Relaxed structures: MgLuNO

In MgLuNO, every Mg atom was replaced by Ca, Zn or Cd. Each began in the structure of MgLuNO, and the atoms and the lattice relaxed within its symmetry.

MgLuNO (Pmma), relaxed in rev-vdW-DF2 (VASP):
{"group": "Pmma", "cell": {"a": 4.627, "b": 3.844, "c": 6.149}, "sites": [["Lu", "2e", 0.25, 0, 0.8178], ["Mg", "2f", 0.25, 0.5, 0.3275], ["N", "2e", 0.25, 0, 0.1792], ["O", "2f", 0.25, 0.5, 0.6548]]}

MgLuNO (Pmma), relaxed in r2SCAN+D4 (our DFT code):
{"group": "Pmma", "cell": {"a": 4.604, "b": 3.825, "c": 6.122}, "sites": [["Lu", "2e", 0.25, 0, 0.8177], ["Mg", "2f", 0.25, 0.5, 0.3283], ["N", "2e", 0.25, 0, 0.1796], ["O", "2f", 0.25, 0.5, 0.6549]]}

MgLuNO (Pmma), relaxed in r2SCAN-L (VASP):
{"group": "Pmma", "cell": {"a": 4.616, "b": 3.834, "c": 6.141}, "sites": [["Lu", "2e", 0.25, 0, 0.8173], ["Mg", "2f", 0.25, 0.5, 0.3281], ["N", "2e", 0.25, 0, 0.1807], ["O", "2f", 0.25, 0.5, 0.6533]]}

CaLuNO (Pmma), relaxed in PBEsol (our DFT code):
{"group": "Pmma", "cell": {"a": 4.707, "b": 3.969, "c": 6.747}, "sites": [["Ca", "2f", 0.25, 0.5, 0.3313], ["Lu", "2e", 0.25, 0, 0.8376], ["N", "2e", 0.25, 0, 0.1574], ["O", "2f", 0.25, 0.5, 0.6835]]}

CaLuNO (Pmma), relaxed in rev-vdW-DF2 (VASP):
{"group": "Pmma", "cell": {"a": 4.745, "b": 4.007, "c": 6.769}, "sites": [["Ca", "2f", 0.25, 0.5, 0.331], ["Lu", "2e", 0.25, 0, 0.8372], ["N", "2e", 0.25, 0, 0.1579], ["O", "2f", 0.25, 0.5, 0.6835]]}

CaLuNO (Pmma), relaxed in r2SCAN+D4 (our DFT code):
{"group": "Pmma", "cell": {"a": 4.725, "b": 3.99, "c": 6.756}, "sites": [["Ca", "2f", 0.25, 0.5, 0.3314], ["Lu", "2e", 0.25, 0, 0.8376], ["N", "2e", 0.25, 0, 0.1576], ["O", "2f", 0.25, 0.5, 0.6835]]}

CaLuNO (Pmma), relaxed in r2SCAN-L (VASP):
{"group": "Pmma", "cell": {"a": 4.738, "b": 4.012, "c": 6.767}, "sites": [["Ca", "2f", 0.25, 0.5, 0.331], ["Lu", "2e", 0.25, 0, 0.8368], ["N", "2e", 0.25, 0, 0.1584], ["O", "2f", 0.25, 0.5, 0.6826]]}

ZnLuNO (Pmma), relaxed in PBEsol (our DFT code):
{"group": "Pmma", "cell": {"a": 4.724, "b": 3.686, "c": 6.064}, "sites": [["Lu", "2e", 0.25, 0, 0.8104], ["N", "2e", 0.25, 0, 0.1751], ["O", "2f", 0.25, 0.5, 0.6424], ["Zn", "2f", 0.25, 0.5, 0.3105]]}

ZnLuNO (Pmma), relaxed in rev-vdW-DF2 (VASP):
{"group": "Pmma", "cell": {"a": 4.766, "b": 3.726, "c": 6.102}, "sites": [["Lu", "2e", 0.25, 0, 0.8107], ["N", "2e", 0.25, 0, 0.175], ["O", "2f", 0.25, 0.5, 0.644], ["Zn", "2f", 0.25, 0.5, 0.3107]]}

ZnLuNO (Pmma), relaxed in r2SCAN+D4 (our DFT code):
{"group": "Pmma", "cell": {"a": 4.731, "b": 3.706, "c": 6.047}, "sites": [["Lu", "2e", 0.25, 0, 0.8104], ["N", "2e", 0.25, 0, 0.177], ["O", "2f", 0.25, 0.5, 0.644], ["Zn", "2f", 0.25, 0.5, 0.3122]]}

ZnLuNO (Pmma), relaxed in r2SCAN-L (VASP):
{"group": "Pmma", "cell": {"a": 4.759, "b": 3.733, "c": 6.089}, "sites": [["Lu", "2e", 0.25, 0, 0.8107], ["N", "2e", 0.25, 0, 0.1768], ["O", "2f", 0.25, 0.5, 0.6445], ["Zn", "2f", 0.25, 0.5, 0.3123]]}

CdLuNO (Pmma), relaxed in PBEsol (our DFT code):
{"group": "Pmma", "cell": {"a": 4.816, "b": 3.976, "c": 6.272}, "sites": [["Cd", "2f", 0.25, 0.5, 0.3097], ["Lu", "2e", 0.25, 0, 0.8171], ["N", "2e", 0.25, 0, 0.1623], ["O", "2f", 0.25, 0.5, 0.6756]]}

CdLuNO (Pmma), relaxed in rev-vdW-DF2 (VASP):
{"group": "Pmma", "cell": {"a": 4.862, "b": 4.024, "c": 6.307}, "sites": [["Cd", "2f", 0.25, 0.5, 0.3103], ["Lu", "2e", 0.25, 0, 0.8175], ["N", "2e", 0.25, 0, 0.1624], ["O", "2f", 0.25, 0.5, 0.6788]]}

CdLuNO (Pmma), relaxed in r2SCAN+D4 (our DFT code):
{"group": "Pmma", "cell": {"a": 4.821, "b": 4.011, "c": 6.248}, "sites": [["Cd", "2f", 0.25, 0.5, 0.3108], ["Lu", "2e", 0.25, 0, 0.8173], ["N", "2e", 0.25, 0, 0.1643], ["O", "2f", 0.25, 0.5, 0.6785]]}

CdLuNO (Pmma), relaxed in r2SCAN-L (VASP):
{"group": "Pmma", "cell": {"a": 4.847, "b": 4.029, "c": 6.339}, "sites": [["Cd", "2f", 0.25, 0.5, 0.313], ["Lu", "2e", 0.25, 0, 0.8189], ["N", "2e", 0.25, 0, 0.1629], ["O", "2f", 0.25, 0.5, 0.6795]]}

CdLuNO (Pmma), held on the lattice of MgLuNO, relaxed in r2SCAN (our DFT code):
{"group": "Pmma", "cell": {"a": 4.614, "b": 3.828, "c": 6.148}, "sites": [["Cd", "2f", 0.25, 0.5, 0.3098], ["Lu", "2e", 0.25, 0, 0.8153], ["N", "2e", 0.25, 0, 0.16], ["O", "2f", 0.25, 0.5, 0.6674]]}

CdLuNO (Pmma), held on the lattice of MgLuNO, relaxed in PBEsol (our DFT code):
{"group": "Pmma", "cell": {"a": 4.598, "b": 3.83, "c": 6.117}, "sites": [["Cd", "2f", 0.25, 0.5, 0.3054], ["Lu", "2e", 0.25, 0, 0.813], ["N", "2e", 0.25, 0, 0.1593], ["O", "2f", 0.25, 0.5, 0.665]]}

CdLuNO (Pmma), held on the lattice of MgLuNO, relaxed in rev-vdW-DF2 (VASP):
{"group": "Pmma", "cell": {"a": 4.627, "b": 3.844, "c": 6.149}, "sites": [["Cd", "2f", 0.25, 0.5, 0.3069], ["Lu", "2e", 0.25, 0, 0.8136], ["N", "2e", 0.25, 0, 0.1588], ["O", "2f", 0.25, 0.5, 0.6666]]}

CdLuNO (Pmma), held on the lattice of MgLuNO, relaxed in r2SCAN+D4 (our DFT code):
{"group": "Pmma", "cell": {"a": 4.604, "b": 3.825, "c": 6.122}, "sites": [["Cd", "2f", 0.25, 0.5, 0.3089], ["Lu", "2e", 0.25, 0, 0.8147], ["N", "2e", 0.25, 0, 0.1602], ["O", "2f", 0.25, 0.5, 0.6672]]}

CdLuNO (Pmma), held on the lattice of MgLuNO, relaxed in r2SCAN-L (VASP):
{"group": "Pmma", "cell": {"a": 4.617, "b": 3.834, "c": 6.14}, "sites": [["Cd", "2f", 0.25, 0.5, 0.3097], ["Lu", "2e", 0.25, 0, 0.8147], ["N", "2e", 0.25, 0, 0.1598], ["O", "2f", 0.25, 0.5, 0.6679]]}
